Relaxed structures: Ca4Mg

Films of Ca4Mg were cut with (001), (100), (110) or (101) faces. Each has the bulk's composition, and bare surfaces. The in-plane lattice was held at the bulk's, and all atoms relaxed.

Ca4Mg (I4/m), relaxed in r2SCAN+rVV10:
{"group": "I4/m", "cell": {"a": 9.726, "c": 4.047}, "sites": [["Ca", "8h", 0.0801, 0.7255, 0.5], ["Mg", "2a", 0, 0, 0]]}

The (001) surface of Ca4Mg (I4/m), 10.0 Å film, relaxed in r2SCAN:
25
Lattice="9.7553 0 0 0 9.7553 0 0 0 20.9902" pbc="T T F"
Ca 2.777 0.891 6.454
Ca 8.865 2.777 6.454
Ca 0.891 6.978 6.454
Ca 6.978 8.865 6.454
Mg 4.878 4.878 6.617
Mg 0 0 8.274
Ca 5.679 2.145 8.534
Ca 2.145 4.076 8.534
Ca 7.61 5.679 8.534
Ca 4.076 7.61 8.534
Ca 2.618 0.802 10.495
Ca 8.953 2.618 10.495
Mg 4.878 4.878 10.495
Ca 0.802 7.137 10.495
Ca 7.137 8.953 10.495
Ca 5.679 2.145 12.456
Ca 2.145 4.076 12.456
Ca 7.61 5.679 12.456
Ca 4.076 7.61 12.456
Mg 0 0 12.716
Mg 4.878 4.878 14.373
Ca 2.777 0.891 14.536
Ca 8.865 2.777 14.536
Ca 0.891 6.978 14.536
Ca 6.978 8.865 14.536

The (001) surface of Ca4Mg (I4/m), 10.0 Å film, relaxed in PBEsol:
25
Lattice="9.5917 0 0 0 9.5917 0 0 0 20.9902" pbc="T T F"
Ca 2.739 0.882 6.507
Ca 8.71 2.739 6.507
Ca 0.882 6.853 6.507
Ca 6.853 8.71 6.507
Mg 4.796 4.796 6.655
Mg 0 0 8.335
Ca 5.594 2.101 8.567
Ca 2.101 3.998 8.567
Ca 7.49 5.594 8.567
Ca 3.998 7.49 8.567
Ca 2.593 0.799 10.495
Ca 8.793 2.593 10.495
Mg 4.796 4.796 10.495
Ca 0.799 6.999 10.495
Ca 6.999 8.793 10.495
Ca 5.594 2.101 12.424
Ca 2.101 3.998 12.424
Ca 7.49 5.594 12.424
Ca 3.998 7.49 12.424
Mg 0 0 12.655
Mg 4.796 4.796 14.335
Ca 2.739 0.882 14.483
Ca 8.71 2.739 14.483
Ca 0.882 6.853 14.483
Ca 6.853 8.71 14.483

The (001) surface of Ca4Mg (I4/m), 10.0 Å film, relaxed in r2SCAN+rVV10:
25
Lattice="9.7246 0 0 0 9.7246 0 0 0 20.9902" pbc="T T F"
Ca 2.775 0.894 6.45
Ca 8.83 2.775 6.45
Ca 0.894 6.95 6.45
Ca 6.95 8.83 6.45
Mg 4.862 4.862 6.615
Mg 0 0 8.279
Ca 5.663 2.134 8.54
Ca 2.134 4.062 8.54
Ca 7.59 5.663 8.54
Ca 4.062 7.59 8.54
Ca 2.611 0.801 10.495
Ca 8.923 2.611 10.495
Mg 4.862 4.862 10.495
Ca 0.801 7.113 10.495
Ca 7.113 8.923 10.495
Ca 5.663 2.134 12.45
Ca 2.134 4.062 12.45
Ca 7.59 5.663 12.45
Ca 4.062 7.59 12.45
Mg 0 0 12.711
Mg 4.862 4.862 14.375
Ca 2.775 0.894 14.54
Ca 8.83 2.775 14.54
Ca 0.894 6.95 14.54
Ca 6.95 8.83 14.54

The (100) surface of Ca4Mg (I4/m), 9.6 Å film, relaxed in r2SCAN:
10
Lattice="9.7553 0 0 0 4.0631 0 0 0 22.1048" pbc="T T F"
Ca 8.269 2.032 6.466
Ca 1.778 0 7.94
Mg 5 2.032 8.24
Ca 7.654 0 9.463
Ca 4.104 0 10.944
Ca 0.774 2.032 11.161
Ca 6.979 2.032 12.642
Mg 9.632 0 13.865
Ca 3.099 2.032 14.165
Ca 6.364 0 15.639

The (100) surface of Ca4Mg (I4/m), 9.6 Å film, relaxed in PBEsol:
10
Lattice="9.5917 0 0 0 3.995 0 0 0 22.1048" pbc="T T F"
Ca 8.116 1.997 6.558
Ca 1.728 0 8.002
Mg 4.909 1.997 8.28
Ca 7.532 0 9.504
Ca 4.029 0 10.954
Ca 0.767 1.997 11.151
Ca 6.855 1.997 12.601
Mg 9.478 0 13.825
Ca 3.068 1.997 14.103
Ca 6.272 0 15.547

The (100) surface of Ca4Mg (I4/m), 9.6 Å film, relaxed in r2SCAN+rVV10:
10
Lattice="9.7246 0 0 0 4.0474 0 0 0 22.1048" pbc="T T F"
Ca 8.245 2.024 6.469
Ca 1.778 0 7.94
Mg 4.985 2.024 8.244
Ca 7.634 0 9.468
Ca 4.09 0 10.947
Ca 0.772 2.024 11.158
Ca 6.953 2.024 12.637
Mg 9.602 0 13.861
Ca 3.085 2.024 14.165
Ca 6.342 0 15.636

The (110) surface of Ca4Mg (I4/m), 13.6 Å film, relaxed in r2SCAN:
10
Lattice="4.0631 0 0 -2.0316 6.898 0 0 0 24.617" pbc="T T F"
Ca 0 1.15 6.497
Ca 2.032 4.367 7.446
Mg 0 6.729 8.921
Ca 0 2.413 10.091
Ca 2.032 5.465 11.381
Ca 2.032 1.433 13.236
Ca 0 4.485 14.526
Mg 0 0.169 15.696
Ca 2.032 2.531 17.171
Ca 0 5.748 18.12

The (110) surface of Ca4Mg (I4/m), 13.6 Å film, relaxed in PBEsol:
10
Lattice="3.995 0 0 -1.9975 6.7824 0 0 0 24.617" pbc="T T F"
Ca 0 1.095 6.586
Ca 1.997 4.262 7.518
Mg 0 6.597 8.987
Ca 0 2.375 10.121
Ca 1.997 5.364 11.419
Ca 1.997 1.418 13.198
Ca 0 4.407 14.496
Mg 0 0.185 15.63
Ca 1.997 2.521 17.099
Ca 0 5.688 18.031

The (110) surface of Ca4Mg (I4/m), 13.6 Å film, relaxed in r2SCAN+rVV10:
10
Lattice="4.0474 0 0 -2.0237 6.8763 0 0 0 24.617" pbc="T T F"
Ca 0 1.142 6.499
Ca 2.024 4.352 7.455
Mg 0 6.711 8.933
Ca 0 2.408 10.097
Ca 2.024 5.448 11.388
Ca 2.024 1.428 13.229
Ca 0 4.469 14.52
Mg 0 0.165 15.684
Ca 2.024 2.524 17.162
Ca 0 5.734 18.118

The (101) surface of Ca4Mg (I4/m), 11.1 Å film, relaxed in r2SCAN:
15
Lattice="7.191 0 0 -0.574 7.168 0 0 0 23.4661" pbc="T T F"
Ca 1.636 2.097 6.645
Ca 5.303 0.63 7.286
Mg 0.602 5.995 7.932
Ca 3.584 4.447 8.874
Ca -0.143 3.131 9.694
Ca 2.96 0.87 10.139
Ca 5.995 6.691 10.859
Mg 1.722 5.049 11.733
Ca 4.64 3.406 12.607
Ca 1.058 2.059 13.327
Ca 3.587 6.967 13.772
Ca -0.14 5.65 14.592
Mg 2.842 4.103 15.534
Ca 5.906 2.299 16.18
Ca 2.382 0.832 16.821

The (101) surface of Ca4Mg (I4/m), 11.1 Å film, relaxed in PBEsol:
15
Lattice="7.0704 0 0 -0.5643 7.0478 0 0 0 23.4661" pbc="T T F"
Ca 1.58 2.127 6.722
Ca 5.185 0.65 7.353
Mg 0.578 5.898 7.987
Ca 3.544 4.381 8.91
Ca -0.145 3.063 9.736
Ca 2.906 0.881 10.163
Ca 5.878 6.58 10.872
Mg 1.693 4.964 11.733
Ca 4.578 3.347 12.594
Ca 1.045 2 13.303
Ca 3.532 6.865 13.73
Ca -0.158 5.546 14.556
Mg 2.808 4.03 15.479
Ca 5.836 2.23 16.113
Ca 2.37 0.753 16.744

The (101) surface of Ca4Mg (I4/m), 11.1 Å film, relaxed in r2SCAN+rVV10:
15
Lattice="7.1679 0.0004 0 -0.5717 7.1451 0 0 0 23.4661" pbc="T T F"
Ca 1.617 2.112 6.64
Ca 5.273 0.629 7.285
Mg 0.597 5.98 7.932
Ca 3.575 4.431 8.878
Ca -0.145 3.117 9.697
Ca 2.949 0.872 10.141
Ca 5.971 6.673 10.861
Mg 1.717 5.033 11.733
Ca 4.63 3.393 12.605
Ca 1.056 2.048 13.325
Ca 3.578 6.948 13.769
Ca -0.142 5.634 14.588
Mg 2.836 4.085 15.534
Ca 5.901 2.291 16.181
Ca 2.388 0.808 16.827
